Orthorhombic BaSrNi4O8 from first principles

The starting structure is that of BaCr2O4 (Pmmn), with Cr replaced by Ni, and the Ba on one of its sites replaced by Sr.

VASP relaxed the atoms and the lattice in PBE+U, with PBE PAW potentials (O, Ni_pv, Sr_sv, Ba_sv_GW), a 520 eV cutoff, Gaussian smearing of 0.05 eV, U = 6.2 eV on Ni d and 4×2×5 k-points along the computed cell's own vectors. r2SCAN was run once at that geometry, with no U, from the same starting spins. The spins are collinear and spin–orbit coupling is left out, so no moment has an orbital part. An atom's moment is the part within a sphere round it, so the atoms' moments needn't add up to the cell's. In a test, such moments on V to Ni lay typically 0.2 to 0.4 μB from measured ordered moments. In a test, a search of spin orders like the one below ended with antiparallel spins for three in four known antiferromagnets, and with parallel ones for seven in eight ferromagnets.

Computing times, on virtual CPUs of a shared server
Method | k-points | Work | Runs | Total CPU time
PBE+U (VASP) | 4×2×5 | 1 cell of 28 atoms, relaxed | 12 | 18 h
r2SCAN (VASP) | 4×2×5 | 1 cell of 28 atoms, fixed geometry | 1 | 2.1 h
A total includes any relaxation, mostly from another method's geometry, and further runs for band edges, spin states, other properties or references, whose cells and meshes can differ.

A machine-learned potential finds that the relaxed structure, once disturbed, distorts and gains about 10 meV per atom or more. In a metal, r2SCAN tends to overstate moments. The PBE+U formation energy is against the pure elements, each relaxed by the same method but with no U on Ni. It includes the fitted corrections of Wang et al. (2021) that the Materials Project uses: −0.687 eV for each O and −2.541 eV for each Ni. In a test on known compounds, such values lay typically 0.05 eV per atom from measured enthalpies, and over 0.18 in one case of ten. It doesn't show whether the crystal is stable against other compounds.

The crystal is orthorhombic, Pmmn (No. 59, origin choice 1), with a = 6.028 Å, b = 11.849 Å, c = 5.024 Å. These and the sites are of the conventional cell, and the computed one has 28 atoms.

Element | Site | Position | Spin moment in PBE+U (μB) | Spin moment in r2SCAN (μB)
O | 4e | 0, 0.3491, 0.6955 | −0.05 | 0.13
O | 4e | 0, 0.1781, 0.3333 | −0.20 | −0.07
O | 8g | 0.2554, 0.3420, 0.1848 | −0.08 | 0.07
Ni | 4e | 0, 0.2615, 0.0030 | 1.29 | 0.89
Ni | 4d | 1/4, 1/4, 1/2 | 1.19 | 0.86
Sr | 2b | 0, 1/2, 0.3738 | 0.00 | 0.00
Ba | 2a | 0, 0, 0.0481 | −0.01 | 0.00

Net spin moment of the 28-atom cell: PBE+U gives 8.00 μB, r2SCAN gives 8.02 μB
Formation energy: PBE+U gives −1.604 eV/atom
Volume: PBE+U gives 12.82 Å³ per atom

In PBE+U the state given has parallel spins, and no gap or one of under 0.1 eV. Its spins started with sizes of 1 μB on Ni. The crystal was first relaxed from a start with parallel spins, and two other patterns of signs were then tried at that geometry. The first state is the one given. The nearest other had antiparallel spins that cancel, and lay 8 meV per atom of Ni above it. So small a difference leaves the true order open. The relaxation kept the symmetry of the atoms and their starting spins. Any distortions of under 0.02 Å were then averaged out.